Crystal record: Ag4In3Sb (Cmmm)

Ag4In3Sb was built from Au4Sn3Sb (I4/mmm) by replacing Sn by In, then rearranging the In and Sb atoms into a pattern of space group Cmmm, then replacing Au by Ag.

How was it computed?
VASP relaxed the cell in r2SCAN, with PBE PAW potentials (Ag, In_d, Sb), a 500 eV cutoff, Gaussian smearing of 0.1 eV. A copy was also relaxed with PBEsol (VASP).

Computing times, on virtual CPUs of a shared AMD EPYC server
Method | k-points | One run
r2SCAN (VASP) | 7×7×9 | not given
r2SCAN (GPAW) | 7×7×9 | 8.5 min on 8 CPUs
PBEsol (VASP) | 7×7×9 | not given
SCAN+rVV10 (VASP) | 7×7×9 | not given
HSE06 (VASP) | 6×6×8 | not given
One run is the wall time to compute the 8-atom cell from scratch, at fixed geometry with those k-points, plus any analysis of its bands, orbitals and charges, which differs between methods. HSE06 (VASP) takes its exact exchange from every second k-point along each axis.

The cell's proportions changed by 27% as it relaxed. A machine-learned potential finds that this structure, once disturbed, distorts and gains at least 76 meV per atom. The density of states is a broadened average over interpolated bands, and can be 20% or more from the value at the Fermi level itself.

Where are the atoms?
The crystal is orthorhombic (Cmmm). Its primitive cell in JSON:
{"lattice_angstrom": [[-2.2767, 2.2767, -6.0542], [-2.2767, 2.2767, 6.0542], [3.343, 3.343, 0.0]], "species": ["In", "In", "In", "Sb", "Ag", "Ag", "Ag", "Ag"], "fractional": [[0.0, 0.0, 0.0], [0.5, 0.5, 0.0], [0.0, 0.5, 0.5], [0.5, 0.0, 0.5], [0.2583, 0.2417, 0.5], [0.7417, 0.7583, 0.5], [0.764, 0.264, 0.0], [0.236, 0.736, 0.0]]}

What does the calculation predict?
Property | r2SCAN | PBEsol
Formation energy (eV/atom) | 0.119 | 0.124
Volume per atom (Å³) | 23.04 | 22.10
Density of states at E_F (states/eV per atom) | 0.39 | 0.40

It has no band gap in r2SCAN. It has none in HSE06 either. With 9×9×13 k-points in place of 7×7×9, r2SCAN gives a density of states at E_F of 0.43 states/eV per atom.

What is known of its stability?
At 0 K, the machine-learned potential PET-OMat-S finds it unstable, with imaginary vibration at the zone centre (down to 28i cm⁻¹). In r2SCAN it is unstable against its elements.